Relaxed structures: LiAlO2

Films of LiAlO2 with (001) faces were cut to different thicknesses. Each has the bulk's composition, and bare surfaces. The in-plane lattice was held at the bulk's, and all atoms relaxed.

LiAlO2 (P41212), relaxed in PBE (Quantum ESPRESSO):
{"group": "P4_12_12", "cell": {"a": 5.229, "c": 6.303}, "sites": [["Al", "4a", 0.1762, 0.1762, 0], ["Li", "4a", 0.186, 0.186, 0.5], ["O", "8b", 0.1633, 0.7919, 0.4788]]}

The (001) surface of LiAlO2 (P41212), 4.7 Å film, relaxed in PBE (Quantum ESPRESSO):
12
Lattice="5.229 0 0 0 5.229 0 0 0 16.4205" pbc="T T F"
Li 3.309 0.85 6.536
O 1.734 1.74 6.578
O 3.478 4.139 6.747
Al 1.945 3.365 6.936
O 0.931 4.254 8.007
Li 1.021 1.021 8.21
Al 4.423 4.423 8.21
O 4.254 0.931 8.414
Al 3.365 1.945 9.485
O 4.139 3.478 9.673
O 1.74 1.734 9.843
Li 0.85 3.309 9.885

The (001) surface of LiAlO2 (P41212), 6.3 Å film, relaxed in PBE (Quantum ESPRESSO):
16
Lattice="5.229 0 0 0 5.229 0 0 0 17.9952" pbc="T T F"
Li 3.345 0.926 6.532
O 1.754 1.779 6.591
O 3.437 4.245 6.696
Al 1.953 3.402 6.964
Li 0.999 1.015 8.099
O 0.859 4.187 8.06
Al 4.345 4.418 8.211
O 4.284 0.943 8.473
O 3.559 3.558 9.522
Al 3.498 1.804 9.784
O 1.755 1.573 9.936
Li 1.616 3.63 9.896
Al 0.662 0.788 11.031
O 4.406 1.631 11.299
O 0.86 4.393 11.404
Li 4.498 3.54 11.463

The (001) surface of LiAlO2 (P41212), 7.9 Å film, relaxed in PBE (Quantum ESPRESSO):
20
Lattice="5.229 0 0 0 5.229 0 0 0 19.5699" pbc="T T F"
Li 3.242 0.866 6.562
O 1.632 1.719 6.574
O 3.376 4.142 6.701
Al 1.864 3.343 6.919
Li 0.91 1.007 8.145
O 0.822 4.157 8.058
Al 4.295 4.372 8.199
O 4.161 0.908 8.365
O 3.64 3.499 9.594
Al 3.508 1.721 9.785
Li 1.604 3.625 9.785
O 1.73 1.589 9.976
O 4.32 1.068 11.205
Al 0.857 0.934 11.371
Li 4.222 4.318 11.425
O 1.072 4.407 11.512
Al 1.886 3.365 12.651
O 1.087 1.853 12.869
Li 4.363 1.987 13.008
O 3.51 3.597 12.996

The (001) surface of LiAlO2 (P41212), 9.4 Å film, relaxed in PBE (Quantum ESPRESSO):
24
Lattice="5.229 0 0 0 5.229 0 0 0 21.1446" pbc="T T F"
Li 3.282 0.815 6.552
O 1.673 1.661 6.563
O 3.399 4.095 6.711
Al 1.892 3.281 6.93
Li 0.966 0.938 8.143
O 0.846 4.085 8.071
Al 4.326 4.328 8.2
O 4.217 0.865 8.374
O 3.657 3.47 9.604
Al 3.545 1.686 9.778
Li 1.615 3.562 9.836
O 1.772 1.495 9.909
O 4.386 1.119 11.235
Li 4.23 4.282 11.309
Al 0.931 0.929 11.367
O 1.043 4.374 11.54
O 1.602 1.75 12.771
Al 1.711 3.515 12.945
Li 3.581 1.676 13.001
O 3.461 3.759 13.074
Al 4.506 4.562 14.214
O 0.784 3.749 14.433
O 4.287 0.954 14.581
Li 0.668 1.8 14.593
